Relaxed structures: Ti3Nb3Al2C4

The amount of Sc in Ti3Nb3Al2C4 was varied, by putting it in place of one Nb atom (3-fold site) in cells of 36 and 24 atoms. In each cell the atoms and the lattice relaxed.

Sc substituting for Nb (3-fold site) in Ti3Nb3Al2C4 (P-3m1), 11.1% Sc, relaxed in PBE (GPAW):
{"group": "P31m", "cell": {"a": 5.406, "c": 18.88}, "sites": [["Al", "3c", 0, 0.6465, 0.745], ["Al", "3c", 0, 0.6669, 0.2546], ["C", "1a", 0, 0, 0.0724], ["C", "1a", 0, 0, 0.4315], ["C", "2b", "1/3", "2/3", 0.0711], ["C", "2b", "1/3", "2/3", 0.4314], ["C", "3c", 0, 0.3323, 0.5679], ["C", "3c", 0, 0.3364, 0.9303], ["Nb", "2b", "1/3", "2/3", 0.8683], ["Nb", "3c", 0, 0.3343, 0.1338], ["Nb", "3c", 0, 0.6684, 0.0009], ["Sc", "1a", 0, 0, 0.8629], ["Ti", "1a", 0, 0, 0.6256], ["Ti", "2b", "1/3", "2/3", 0.6231], ["Ti", "3c", 0, 0.3334, 0.3748], ["Ti", "3c", 0, 0.6671, 0.4994]]}

Sc substituting for Nb (3-fold site) in Ti3Nb3Al2C4 (P-3m1), 16.7% Sc, relaxed in PBE (GPAW):
24
Lattice="1.5581 0 2.6987 -3.1161 0 0 0 -38.0322 0" pbc="T T T"
Nb 0 -38.001 0
Al 0 -33.195 0
Ti 0 -28.563 0
Al 0 -23.931 0
Nb 0 -19.153 0
Al 0 -14.067 0
Ti 0 -9.406 0
Al 0 -4.776 0
Nb -1.558 -35.461 0.9
Ti -1.558 -30.918 0.9
C -1.558 -27.277 0.9
C -1.558 -20.471 0.9
Sc -1.558 -16.547 0.9
Ti -1.558 -11.758 0.9
C -1.558 -8.12 0.9
C -1.558 -1.299 0.9
C 0 -36.671 1.799
C 0 -29.851 1.799
Ti 0 -26.208 1.799
Nb 0 -21.65 1.799
C 0 -17.824 1.799
C 0 -10.699 1.799
Ti 0 -7.049 1.799
Nb 0 -2.508 1.799
